ZrTa3Ge2 (Fmm2)

ZrTa3Ge2 was modelled from ZrTa3Ga2 (Fmm2) by replacing Ga by Ge.

Method
r2SCAN: meta-GGA DFT, gave the structure
HSE06: hybrid DFT, relaxed for itself

Computing times, on virtual CPUs of a shared AMD EPYC server
Method | k-points | One run
r2SCAN | 9×9×9 | 1.9 min on 1 CPU
r2SCAN+SOC | 9×9×9 | 2.4 min on 2 CPUs
HSE06 | 7×7×7 | 82 s on 4 CPUs
HISS | 7×7×7 | 64 s on 4 CPUs
One run is the wall time to compute the 6-atom cell from scratch, at fixed geometry with those k-points, plus any analysis of its bands, orbitals and charges, which differs between methods.

The plasma energy is the unscreened one, from the bands' slopes on the Fermi surface, which was sampled on a fine grid of its own, and not on the k-mesh. It is not the plasmon's energy, which is shifted by transitions between bands. Among metals that have been measured, Drude fits to optical data mostly come within 10% of such values for simple and noble metals. They are up to about 40% lower for transition metals and their compounds, and lower still for strongly correlated ones. The mean over directions is a root mean square. Spin-orbit coupling can matter with Ta: in tests on metals with 5d elements, it lowered the plasma energy by 5% typically and 17% at most. The resistivity is only the part that phonons cause in a perfect, ordered crystal, by the Boltzmann equation with harmonic phonons and no thermal expansion. In tests, half of 74 compounds measured 1.1 to 2 times r2SCAN's value, or 1.2 to 2.1 times PBEsol's, in part from their defects. A quarter measured more, carbides often several times as much, and a few about a third less than was computed. Spin-orbit coupling is left out, and can matter with Ta: in tests with Ta, W, Re, Ir and Pt, leaving it out put the resistivity 4 to 36% low. The mean over directions is the inverse of the mean conductivity, and is near a polycrystal's value. HSE06 tends to make a metal's bands too wide and its moments too large, so a GGA is often nearer to measurement.

Structure
The crystal is orthorhombic (Fmm2). Its primitive cell in POSCAR format:
ZrTa3Ge2
1.0
0 4.4819 4.4318
2.6322 0 4.4318
2.6322 4.4819 0
Ge Zr Ta
2 1 3
Direct
0.4025 0.4025 0.0975
0.9025 0.9025 0.5975
0.9972 0.9972 0.0028
0.3185 0.3185 0.6815
0.8112 0.4961 0.5039
0.4961 0.8112 0.1888

Properties
Formation energy (eV/atom): r2SCAN gives −0.433, HSE06 gives −0.498
Volume per atom (Å³): r2SCAN gives 17.43, HSE06 gives 17.37
Resistivity from phonons at 300 K (mean over directions), in μΩ cm: r2SCAN gives 42.3
Drude plasma energy (mean over directions), in eV: r2SCAN gives 3.62

It has no band gap in r2SCAN, and the states at the Fermi level are mainly Ta d. It has none in HSE06 or HISS either.

Stability
At 0 K, r2SCAN finds no imaginary vibration in a supercell of 48 atoms.